Relaxed structures from a DFT study of interstitial H in HfSiO4 (I41/amd)

They can include metastable forms and reference structures, such as a clean host or a free molecule. Learned potentials proposed many of the starting structures, and made any amorphous part.

A periodic cell (HHf16O64Si16, net moment 1 μB), relaxed in DD-RSH-CAM:
97
Lattice="6.5812 -6.5812 5.9708 6.5812 6.5812 5.9708 -6.5812 -6.5812 5.9708" pbc="T T T"
O 1.21 -1.654 2.659
O -1.2 -1.632 2.655
Si 0.004 -1.645 3.732
Hf 3.299 1.645 3.737
O 3.288 -2.847 4.144
O 3.301 -0.439 4.149
O -0.003 -2.852 4.806
O 0.011 -0.445 4.811
Hf 0 -4.936 5.22
Si 3.295 -1.646 5.223
O -4.483 -4.936 5.629
O -2.081 -4.936 5.643
O 2.074 -4.936 5.627
O 4.463 -4.936 5.59
O 2.096 1.645 5.646
O 4.505 1.645 5.646
O 4.499 -1.658 6.3
O 2.089 -1.639 6.296
Si -3.287 -4.936 6.716
Si 3.272 -4.936 6.709
Hf 0.005 -1.645 6.716
Hf 6.589 -1.644 6.718
Si 3.299 1.645 6.719
Hf 6.589 4.933 6.717
O 0.006 -6.141 7.135
O 6.656 -6.149 7.138
O 0.005 -3.731 7.135
O 6.65 -3.724 7.137
O 6.583 0.44 7.133
O 6.583 2.85 7.133
H 4.943 -4.965 7.462
O -3.289 -6.141 7.791
O 3.226 -6.149 7.788
O -3.288 -3.732 7.79
O 3.231 -3.724 7.788
O 3.297 0.439 7.793
O 3.298 2.85 7.793
Hf -3.286 -8.227 8.21
Hf 3.29 -8.229 8.207
Si 0.004 -4.936 8.21
Si 6.608 -4.936 8.216
Hf 3.291 -1.644 8.208
Si 6.581 1.645 8.207
O -1.202 -8.227 8.626
O 1.208 -8.231 8.63
O 5.381 -1.659 8.626
O -1.202 -1.645 8.626
O 1.208 -1.642 8.63
O 7.791 -1.639 8.629
O -1.202 -4.936 9.283
O 1.201 -4.936 9.296
O 5.417 -4.936 9.337
O 7.806 -4.935 9.299
O 5.375 1.645 9.28
O 7.784 1.645 9.28
Si 0.002 -8.229 9.702
Hf 3.284 -4.936 9.712
Si 0.002 -1.644 9.702
Si 6.585 -1.646 9.703
Hf 3.299 1.645 9.701
Hf 9.868 1.645 9.689
O 3.297 -9.429 10.119
O 3.297 -7.019 10.12
O 3.297 -2.853 10.12
O 9.883 -2.852 10.121
O 3.297 -0.443 10.119
O 9.869 -0.444 10.115
O 0.002 -9.435 10.776
O 0.002 -7.024 10.777
O 0.002 -2.848 10.778
O 6.592 -2.847 10.782
O 0.002 -0.438 10.776
O 6.579 -0.439 10.776
Hf 0.015 -11.517 11.183
Si 3.297 -8.225 11.195
Hf -0.001 -4.936 11.194
Hf 6.594 -4.936 11.209
Si 3.297 -1.648 11.195
Si 9.876 -1.645 11.194
O 2.091 -4.936 11.608
O 4.497 -4.937 11.619
O 2.091 -8.223 12.268
O 4.5 -8.226 12.271
O 8.67 -1.653 12.267
O 2.091 -1.65 12.268
O 4.501 -1.646 12.271
O 11.081 -1.632 12.271
Si 3.294 -4.936 12.689
Hf 6.586 -1.646 12.687
O 6.59 -6.143 13.107
O 6.59 -3.73 13.107
O 3.289 -6.142 13.76
O 3.289 -3.73 13.76
Hf 3.295 -8.227 14.182
Si 6.586 -4.936 14.179
O 5.382 -4.936 15.248
O 7.789 -4.936 15.259

A periodic cell (HHf16O64Si16, charge -1), relaxed in DD-RSH-CAM:
97
Lattice="6.5812 -6.5812 5.9708 6.5812 6.5812 5.9708 -6.5812 -6.5812 5.9708" pbc="T T T"
O 1.212 -1.666 2.662
O -1.199 -1.622 2.659
Si 0.007 -1.651 3.734
Hf 3.208 1.644 3.697
O 3.29 -2.831 4.136
O 3.288 -0.431 4.148
O 0.009 -2.861 4.807
O 0.01 -0.461 4.82
Si 3.292 -1.64 5.222
Hf 0.085 -4.936 5.256
O 4.511 -4.935 5.476
O -4.448 -4.936 5.598
O 2.088 1.645 5.624
O 4.493 1.645 5.638
O -2.045 -4.937 5.657
O 2.177 -4.938 5.681
O 4.499 -1.665 6.296
O 2.088 -1.629 6.295
Si -3.274 -4.936 6.704
Hf 6.595 -1.665 6.716
Hf 0.011 -1.644 6.712
Si 3.29 1.645 6.708
Hf 6.596 4.956 6.716
Si 3.482 -4.938 6.771
O 6.7 -6.171 7.101
O 0.016 -6.143 7.146
O 0.016 -3.73 7.146
O 6.693 -3.702 7.101
O 6.584 0.438 7.143
O 6.584 2.851 7.143
H 4.944 -4.948 7.463
O 3.184 -6.17 7.825
O -3.299 -6.143 7.779
O -3.3 -3.73 7.78
O 3.191 -3.704 7.824
O 3.296 0.439 7.783
O 3.296 2.851 7.783
Hf -3.294 -8.228 8.213
Hf 3.286 -8.208 8.212
Si -0.01 -4.936 8.222
Si 6.392 -4.937 8.151
Hf 3.286 -1.665 8.21
Si 6.59 1.645 8.218
O -1.205 -8.22 8.623
O 1.206 -8.231 8.628
O -1.205 -1.654 8.622
O 5.381 -1.667 8.63
O 1.206 -1.643 8.628
O 7.793 -1.627 8.632
O 7.7 -4.936 9.246
O -1.238 -4.936 9.27
O 1.166 -4.935 9.327
O 5.387 1.645 9.288
O 7.792 1.645 9.302
O 5.368 -4.934 9.451
Si -0.002 -8.224 9.696
Hf 3.262 -4.937 9.725
Si -0.001 -1.65 9.696
Si 6.589 -1.64 9.704
Hf 3.323 1.645 9.701
Hf 9.887 1.646 9.721
O 3.308 -9.428 10.117
O 3.29 -7.021 10.139
O 3.29 -2.851 10.138
O 9.87 -2.86 10.119
O 9.872 -0.461 10.106
O 3.307 -0.445 10.117
O 0.008 -9.432 10.758
O -0.008 -7.026 10.779
O -0.008 -2.846 10.78
O 6.592 -2.83 10.791
O 0.007 -0.441 10.757
O 6.591 -0.431 10.778
Hf 0.039 -11.518 11.174
Si 3.301 -8.23 11.2
Hf -0.025 -4.936 11.198
Hf 6.576 -4.937 11.173
Si 9.873 -1.651 11.192
Si 3.301 -1.642 11.2
O 2.073 -4.936 11.624
O 4.485 -4.937 11.662
O 2.093 -8.223 12.268
O 4.504 -8.234 12.274
O 2.094 -1.651 12.268
O 8.67 -1.663 12.265
O 4.503 -1.639 12.274
O 11.08 -1.624 12.267
Si 3.275 -4.937 12.708
Hf 6.592 -1.647 12.684
O 6.61 -6.148 13.097
O 6.61 -3.725 13.096
O 3.27 -6.148 13.771
O 3.27 -3.725 13.771
Hf 3.288 -8.227 14.181
Si 6.605 -4.936 14.159
O 5.395 -4.936 15.207
O 7.806 -4.936 15.243

A periodic cell (HHf16O64Si16, atomic moments summing to 0.7 μB), relaxed in r2SCAN:
97
Lattice="6.5812 -6.5812 5.9708 6.5812 6.5812 5.9708 -6.5812 -6.5812 5.9708" pbc="T T T"
H 1.638 1.619 1.491
O -1.221 -1.655 2.655
O 1.212 -1.63 2.651
Si -0.005 -1.644 3.733
Hf 3.304 1.645 3.749
O 3.282 -2.86 4.144
O 3.284 -0.426 4.147
O 0.002 -2.865 4.808
O -0.01 -0.432 4.816
Hf -0.006 -4.936 5.226
Si 3.284 -1.644 5.224
O -4.486 -4.936 5.576
O -2.073 -4.936 5.629
O 2.064 -4.936 5.64
O 4.491 -4.936 5.625
O 4.506 1.645 5.636
O 2.07 1.645 5.65
O 2.069 -1.644 6.304
O 4.502 -1.641 6.3
Si -3.292 -4.936 6.712
Si 3.284 -4.936 6.715
Hf -0.005 -1.649 6.714
Hf 6.571 -1.644 6.716
Si 3.291 1.645 6.717
Hf 6.57 4.933 6.716
O -0.008 -6.153 7.132
O 6.504 -6.162 7.131
O -0.007 -3.719 7.133
O 6.509 -3.711 7.13
O 6.581 0.428 7.129
O 6.582 2.862 7.13
O -3.223 -6.162 7.795
O 3.289 -6.154 7.793
O -3.228 -3.712 7.796
O 3.289 -3.719 7.794
O 3.293 0.428 7.794
O 3.293 2.861 7.795
Hf -3.289 -8.23 8.212
Hf 3.289 -8.223 8.211
Si -0.001 -4.936 8.21
Si 6.574 -4.936 8.214
Hf 3.289 -1.649 8.209
Si 6.581 1.645 8.207
O -1.219 -8.232 8.625
O 1.214 -8.228 8.621
O 7.793 -1.661 8.621
O -1.219 -1.641 8.625
O 1.214 -1.644 8.622
O 5.36 -1.638 8.626
O -1.209 -4.936 9.3
O 1.218 -4.936 9.286
O 5.356 -4.936 9.297
O 5.367 1.645 9.286
O 7.797 1.645 9.285
O 7.769 -4.936 9.35
Si -0.001 -8.228 9.701
Hf 3.29 -4.937 9.698
Si -0.001 -1.644 9.701
Si 6.577 -1.647 9.703
Hf 3.297 1.646 9.693
Hf 9.862 1.645 9.707
O 3.291 -9.44 10.11
O 3.281 -7.008 10.118
O 3.281 -2.864 10.118
O 9.865 -2.865 10.117
O 3.292 -0.432 10.11
O 9.863 -0.431 10.115
O -0.001 -9.447 10.778
O 0.001 -7.013 10.782
O 0.001 -2.86 10.782
O 6.572 -2.859 10.787
O 0 -0.426 10.779
O 6.582 -0.427 10.779
Hf -0.023 -11.518 11.179
Si 3.287 -8.228 11.194
Hf 0.001 -4.936 11.192
Hf 6.568 -4.936 11.201
Si 3.287 -1.644 11.194
Si 9.865 -1.647 11.194
O 2.067 -4.936 11.611
O 4.496 -4.936 11.611
O 2.07 -8.242 12.275
O 4.504 -8.22 12.272
O 4.503 -1.654 12.272
O 11.082 -1.652 12.271
O 2.07 -1.63 12.275
O 8.651 -1.648 12.275
Si 3.282 -4.937 12.69
Hf 6.576 -1.643 12.686
O 6.571 -6.152 13.102
O 6.571 -3.72 13.102
O 3.282 -6.153 13.767
O 3.282 -3.72 13.768
Hf 3.292 -8.225 14.181
Si 6.574 -4.936 14.18
O 7.794 -4.936 15.248
O 5.357 -4.936 15.261
